Relaxed structures: Ni3Si

Hydrostatic pressure was applied to Ni3Si. The atoms and the lattice relaxed at each pressure.

Ni3Si (Pm-3m), at 1.5 GPa, relaxed in PBEsol (our DFT code):
{"group": "Pm-3m", "cell": {"a": 3.454}, "sites": [["Ni", "3c", 0, 0.5, 0.5], ["Si", "1a", 0, 0, 0]]}

Ni3Si (Pm-3m), at 1.5 GPa, relaxed in AM05 (VASP):
{"group": "Pm-3m", "cell": {"a": 3.448}, "sites": [["Ni", "3c", 0, 0.5, 0.5], ["Si", "1a", 0, 0, 0]]}

Ni3Si (Pm-3m), at 1.5 GPa, relaxed in r2SCAN (our DFT code):
{"group": "Pm-3m", "cell": {"a": 3.457}, "sites": [["Ni", "3c", 0, 0.5, 0.5], ["Si", "1a", 0, 0, 0]]}

Ni3Si (Pm-3m), at 3 GPa, relaxed in PBEsol (our DFT code):
{"group": "Pm-3m", "cell": {"a": 3.447}, "sites": [["Ni", "3c", 0, 0.5, 0.5], ["Si", "1a", 0, 0, 0]]}

Ni3Si (Pm-3m), at 3 GPa, relaxed in AM05 (VASP):
{"group": "Pm-3m", "cell": {"a": 3.441}, "sites": [["Ni", "3c", 0, 0.5, 0.5], ["Si", "1a", 0, 0, 0]]}

Ni3Si (Pm-3m), at 3 GPa, relaxed in r2SCAN (our DFT code):
{"group": "Pm-3m", "cell": {"a": 3.451}, "sites": [["Ni", "3c", 0, 0.5, 0.5], ["Si", "1a", 0, 0, 0]]}

Ni3Si (Pm-3m), at 6 GPa, relaxed in PBEsol (our DFT code):
{"group": "Pm-3m", "cell": {"a": 3.434}, "sites": [["Ni", "3c", 0, 0.5, 0.5], ["Si", "1a", 0, 0, 0]]}

Ni3Si (Pm-3m), at 6 GPa, relaxed in AM05 (VASP):
{"group": "Pm-3m", "cell": {"a": 3.428}, "sites": [["Ni", "3c", 0, 0.5, 0.5], ["Si", "1a", 0, 0, 0]]}

Ni3Si (Pm-3m), at 6 GPa, relaxed in r2SCAN (our DFT code):
{"group": "Pm-3m", "cell": {"a": 3.437}, "sites": [["Ni", "3c", 0, 0.5, 0.5], ["Si", "1a", 0, 0, 0]]}
